Orthorhombic Na2Ge4O9 from first principles

Na2Ge4O9 was modelled from Li2Ge4O9 (Pca21) by replacing Li by Na.

The geometry is from HSE06 (our DFT code, 420 eV cutoff) under symmetry constraints. Values from r2SCAN (our DFT code) and the machine-learned potential SevenNet-0 follow a separate relaxation.

Computing times, on virtual CPUs of a shared AMD EPYC server
Method | k-points | One run
HSE06 (our DFT code) | 1×4×2 | 5.2 min on 6 CPUs
r2SCAN (our DFT code) | 1×4×2 | 1.8 min on 4 CPUs
r2SCAN (our DFT code, second run) | 1×4×2 | 78 s on 4 CPUs
TASK (VASP) | 1×4×2 | not given
HISS (our DFT code) | 1×4×2 | 2.4 min on 6 CPUs
SevenNet-0 | n/a | 1.7 s on 1 CPU
One run is the wall time to compute the 60-atom cell from scratch, at fixed geometry with those k-points, plus any analysis of its bands, orbitals and charges, which differs between methods. Semilocal runs correct the energies, forces and stresses of HISS (our DFT code) for a coarse k-mesh, and a single run's time leaves them out.

An atom moved by 1.1 Å as the cell relaxed, so its bonds may not be those that it was built with.

Property | Method and value
Band gap (eV) | HSE06 gives 4.48, r2SCAN gives 3.33
Formation energy (eV/atom) | HSE06 gives −1.741, r2SCAN gives −1.849, SevenNet-0 gives −1.733
Volume per atom (Å³) | HSE06 gives 12.34, r2SCAN gives 12.23, SevenNet-0 gives 12.77
Bulk modulus (GPa) | SevenNet-0 gives 69
Harmonic-mean electron mass (m_e) | r2SCAN gives 0.383

In HSE06 the gap is direct. The hybrid HISS in our DFT code disagrees on the band gap, giving 5.74 eV.

At 0 K, PBEsol in our DFT code finds no imaginary vibration at the zone centre.

Orthorhombic, Pca21 (No. 29), with a = 16.258 Å, b = 4.775 Å, c = 9.540 Å
Na 4a (0.2738, 0.445, 0.036), 4a (0.4578, 0.456, 0.302)
O 4a (0.6596, 0.248, 0.415), 4a (0.0771, 0.293, 0.357), 4a (0.0708, 0.731, 0.175), 4a (0.1544, 0.282, 0.101), 4a (0.7328, 0.242, 0.177), 4a (0.2447, 0.295, 0.327), 4a (0.3661, 0.131, 0.135), 4a (0.8600, 0.147, 0.394), 4a (0.4960, 0.140, 0.498)
Ge 4a (0.1536, 0.512, 0.259), 4a (0.7936, 0.001, 0.265), 4a (0.0930, 0.011, 0.470), 4a (0.5986, 0.011, 0.055)